Triclinic Re3Te2Se2Br from first principles

The starting structure is that of Re3Se4Cl (P-1), with half of the Se replaced by Te and Cl replaced by Br in one ordered arrangement.

How was it computed?
VASP relaxed the cell in PBE+D3(BJ), with PBE PAW potentials (Se, Br, Te, Re), a 450 eV cutoff, Gaussian smearing of 0.02 eV. That geometry also served for the hybrid HSE06@PBE (GPAW). A copy was also relaxed with the machine-learned potential PET-OMat-S+D3(BJ).

Computing times, on virtual CPUs of a shared server
Method | k-points | One run
PBE+D3(BJ) (VASP) | 4×4×3 | not given
GLLB-SC (GPAW) | 4×4×3 | 5.2 min on 4 CPUs
HSE06@PBE (GPAW) | 2×2×2 | 4.3 min on 4 CPUs
PET-OMat-S+D3(BJ) | n/a | under 1 s on 1 CPU
One run is the wall time to compute the 16-atom cell from scratch, at fixed geometry with those k-points, plus any analysis of its bands, orbitals and charges, which differs between methods.

Spin-orbit coupling is left out of the properties listed below, though the crystal holds Re and Te. The formation energy's elemental references include the Br2 molecule.

Where are the atoms?
Triclinic, P-1 (No. 2), with a = 6.674 Å, b = 6.835 Å, c = 9.356 Å, α = 71.8°, β = 78.6°, γ = 84.3°
Se 2i (0.113, 0.728, 0.600), 2i (0.326, 0.030, 0.210)
Br 2i (0.785, 0.337, 0.028)
Te 2i (0.156, 0.198, 0.733), 2i (0.382, 0.484, 0.306)
Re 2i (0.239, 0.106, 0.465), 2i (0.618, 0.143, 0.297), 2i (0.537, 0.225, 0.565)

What does the calculation predict?
Method | Band gap (eV) | Formation energy (eV/atom) | Volume per atom (Å³) | Bulk modulus (GPa)
PBE+D3(BJ) | 0.59 | −0.297 | 24.83 | n/a
HSE06@PBE | 1.19 | n/a | n/a | n/a
PET-OMat-S+D3(BJ) | n/a | −0.310 | 24.97 | 33

In PBE+D3(BJ) the gap is indirect; the conduction edge is mainly Re d.

What is known of its stability?
At 0 K, PET-OMat-S+D3(BJ) finds no imaginary vibration in a supercell of 64 atoms.